Relaxed structures: ZnSe

The amount of Pb in ZnSe was varied, by putting it in place of one Zn atom in cells of 54, 32 and 16 atoms. In each cell the atoms and the lattice relaxed.

Pb substituting for Zn in ZnSe (F-43m), 3.7% Pb, relaxed in r2SCAN (our DFT code):
{"group": "F-43m", "cell": {"a": 17.129}, "sites": [["Pb", "4a", 0, 0, 0], ["Se", "4d", 0.25, 0.25, 0.75], ["Se", "16e", 0.0833, 0.0833, 0.4167], ["Se", "16e", 0.0956, 0.0956, 0.0956], ["Se", "24g", 0.0838, 0.25, 0.25], ["Se", "48h", 0.0834, 0.0834, 0.75], ["Zn", "16e", 0.1666, 0.1666, 0.3334], ["Zn", "16e", 0.1667, 0.1667, 0.6667], ["Zn", "24f", 0, 0, 0.3334], ["Zn", "48h", 0.0007, 0.1693, 0.8307]]}

Pb substituting for Zn in ZnSe (F-43m), 3.7% Pb, relaxed in PBEsol (our DFT code):
{"group": "F-43m", "cell": {"a": 17.03}, "sites": [["Pb", "4a", 0, 0, 0], ["Se", "4d", 0.25, 0.25, 0.75], ["Se", "16e", 0.0833, 0.0833, 0.4167], ["Se", "16e", 0.0957, 0.0957, 0.0957], ["Se", "24g", 0.0838, 0.25, 0.25], ["Se", "48h", 0.0834, 0.0834, 0.7499], ["Zn", "16e", 0.1666, 0.1666, 0.3334], ["Zn", "16e", 0.1667, 0.1667, 0.6667], ["Zn", "24f", 0, 0, 0.3334], ["Zn", "48h", 0.001, 0.1693, 0.8307]]}

Pb substituting for Zn in ZnSe (F-43m), 3.7% Pb, relaxed in r2SCAN+SOC (our DFT code):
{"group": "F-43m", "cell": {"a": 17.127}, "sites": [["Pb", "4a", 0, 0, 0], ["Se", "4d", 0.25, 0.25, 0.75], ["Se", "16e", 0.0833, 0.0833, 0.4167], ["Se", "16e", 0.0956, 0.0956, 0.0956], ["Se", "24g", 0.0838, 0.25, 0.25], ["Se", "48h", 0.0834, 0.0834, 0.7499], ["Zn", "16e", 0.1666, 0.1666, 0.3334], ["Zn", "16e", 0.1667, 0.1667, 0.6667], ["Zn", "24f", 0, 0, 0.3334], ["Zn", "48h", 0.0008, 0.1693, 0.8307]]}

Pb substituting for Zn in ZnSe (F-43m), 3.7% Pb, relaxed in HSE06 (VASP):
{"group": "F-43m", "cell": {"a": 17.217}, "sites": [["Pb", "4a", 0, 0, 0], ["Se", "4d", 0.25, 0.25, 0.75], ["Se", "16e", 0.0833, 0.0833, 0.4167], ["Se", "16e", 0.0953, 0.0953, 0.0953], ["Se", "24g", 0.0839, 0.25, 0.25], ["Se", "48h", 0.0834, 0.0834, 0.7499], ["Zn", "16e", 0.1666, 0.1666, 0.3334], ["Zn", "16e", 0.1667, 0.1667, 0.6667], ["Zn", "24f", 0, 0, 0.3334], ["Zn", "48h", 0.0006, 0.1693, 0.8307]]}

Pb substituting for Zn in ZnSe (F-43m), 6.25% Pb, relaxed in r2SCAN (our DFT code):
{"group": "I-43m", "cell": {"a": 11.471}, "sites": [["Pb", "2a", 0, 0, 0], ["Se", "8c", 0.1444, 0.1444, 0.1444], ["Se", "24g", 0.1221, 0.1221, 0.6262], ["Zn", "6b", 0, 0, 0.5], ["Zn", "24g", 0.0001, 0.2554, 0.2554]]}

Pb substituting for Zn in ZnSe (F-43m), 6.25% Pb, relaxed in PBEsol (our DFT code):
{"group": "I-43m", "cell": {"a": 11.403}, "sites": [["Pb", "2a", 0, 0, 0], ["Se", "8c", 0.1444, 0.1444, 0.1444], ["Se", "24g", 0.1222, 0.1222, 0.626], ["Zn", "6b", 0, 0, 0.5], ["Zn", "24g", 0.0004, 0.2553, 0.7447]]}

Pb substituting for Zn in ZnSe (F-43m), 6.25% Pb, relaxed in r2SCAN+SOC (our DFT code):
{"group": "I-43m", "cell": {"a": 11.47}, "sites": [["Pb", "2a", 0, 0, 0], ["Se", "8c", 0.1443, 0.1443, 0.1443], ["Se", "24g", 0.1221, 0.1221, 0.6262], ["Zn", "6b", 0, 0, 0.5], ["Zn", "24g", 0, 0.2553, 0.2553]]}

Pb substituting for Zn in ZnSe (F-43m), 6.25% Pb, relaxed in HSE06 (VASP):
{"group": "I-43m", "cell": {"a": 11.536}, "sites": [["Pb", "2a", 0, 0, 0], ["Se", "8c", 0.1437, 0.1437, 0.1437], ["Se", "24g", 0.1222, 0.1222, 0.6262], ["Zn", "6b", 0, 0, 0.5], ["Zn", "24g", 0.0002, 0.2553, 0.2553]]}

Pb substituting for Zn in ZnSe (F-43m), 12.5% Pb, relaxed in r2SCAN (our DFT code):
{"group": "F-43m", "cell": {"a": 11.646}, "sites": [["Pb", "4a", 0, 0, 0], ["Se", "16e", 0.1252, 0.1252, 0.6252], ["Se", "16e", 0.1391, 0.1391, 0.1391], ["Zn", "4b", 0, 0, 0.5], ["Zn", "24g", 0.0013, 0.25, 0.75]]}

Pb substituting for Zn in ZnSe (F-43m), 12.5% Pb, relaxed in PBEsol (our DFT code):
{"group": "F-43m", "cell": {"a": 11.571}, "sites": [["Pb", "4a", 0, 0, 0], ["Se", "16e", 0.1251, 0.1251, 0.6251], ["Se", "16e", 0.1394, 0.1394, 0.1394], ["Zn", "4b", 0, 0, 0.5], ["Zn", "24g", 0.002, 0.25, 0.75]]}

Pb substituting for Zn in ZnSe (F-43m), 12.5% Pb, relaxed in PBEsol+D3(BJ) (GPAW):
{"group": "F-43m", "cell": {"a": 11.447}, "sites": [["Pb", "4a", 0, 0, 0], ["Se", "16e", 0.125, 0.125, 0.625], ["Se", "16e", 0.1397, 0.1397, 0.1397], ["Zn", "4b", 0, 0, 0.5], ["Zn", "24g", 0.0027, 0.25, 0.75]]}

Pb substituting for Zn in ZnSe (F-43m), 12.5% Pb, relaxed in r2SCAN+SOC (our DFT code):
{"group": "F-43m", "cell": {"a": 11.642}, "sites": [["Pb", "4a", 0, 0, 0], ["Se", "16e", 0.1252, 0.1252, 0.6252], ["Se", "16e", 0.139, 0.139, 0.139], ["Zn", "4b", 0, 0, 0.5], ["Zn", "24g", 0.0015, 0.25, 0.75]]}

Pb substituting for Zn in ZnSe (F-43m), 12.5% Pb, relaxed in HSE06 (VASP):
{"group": "F-43m", "cell": {"a": 11.707}, "sites": [["Pb", "4a", 0, 0, 0], ["Se", "16e", 0.1252, 0.1252, 0.6252], ["Se", "16e", 0.1387, 0.1387, 0.1387], ["Zn", "4b", 0, 0, 0.5], ["Zn", "24g", 0.0012, 0.25, 0.75]]}
